Crystal record: Ge3Hg3Se5Te (C2/m)

Ge3Hg3Se5Te was derived from Pb3Sn3Se5Te (C2/m; itself made from PbSe by substitution) by replacing Pb by Zn, then replacing Sn by Hg, then replacing Zn by Ge.

Method
Structure relaxed by r2SCAN in the program VASP. Also run on that structure: the hybrid HSE06 (VASP). Relaxed separately: PBEsol (VASP).

Computing times, on virtual CPUs of a shared Intel Xeon server
Method | k-points | One run
r2SCAN (VASP) | 7×7×5 | 6.9 min on 16 CPUs
PBEsol (VASP) | 7×7×5 | 2.9 min on 6 CPUs
HSE06 (VASP) | 6×6×6 | 3.3 h on 16 CPUs
One run is the wall time to compute the 12-atom cell from scratch, at fixed geometry with those k-points, plus any analysis of its bands, orbitals and charges, which differs between methods. HSE06 (VASP) takes its exact exchange from every second k-point along each axis.

A machine-learned potential finds that this structure, once disturbed, distorts and gains at least 47 meV per atom. HSE06 tends to make a metal's bands too wide and its moments too large, so a GGA is often nearer to measurement. The density of states is a broadened average over interpolated bands, and can be 20% or more from the value at the Fermi level itself.

Structure
data_Ge3Hg3Se5Te
_symmetry_space_group_name_H-M 'C2/m'
_symmetry_Int_Tables_number 12
_cell_length_a 12.801
_cell_length_b 5.763
_cell_length_c 8.124
_cell_angle_alpha 90
_cell_angle_beta 108.13
_cell_angle_gamma 90
loop_
_atom_site_label
_atom_site_fract_x
_atom_site_fract_y
_atom_site_fract_z
Se1 0.1659 0 0.3288
Se2 0 0.5 0.5
Se3 0.1636 0 0.827
Hg1 0.3287 0 0.1699
Hg2 0 0 0.5
Te1 0 0.5 0
Ge1 0 0 0
Ge2 0.3288 0 0.6546

Stability
At 0 K, the machine-learned potential MACE-MPA-0 finds it unstable, with imaginary vibration at the zone centre (down to 118i cm⁻¹).

Properties
Property | Method and value
Formation energy (eV/atom) | r2SCAN gives −0.086, PBEsol gives −0.134
Volume per atom (Å³) | r2SCAN gives 23.73, PBEsol gives 22.93
Density of states within 0.4 eV of E_F (states/eV per atom) | r2SCAN gives 0.25, HSE06 gives 0.18, PBEsol gives 0.28

It has no band gap in r2SCAN. It has none in HSE06 either.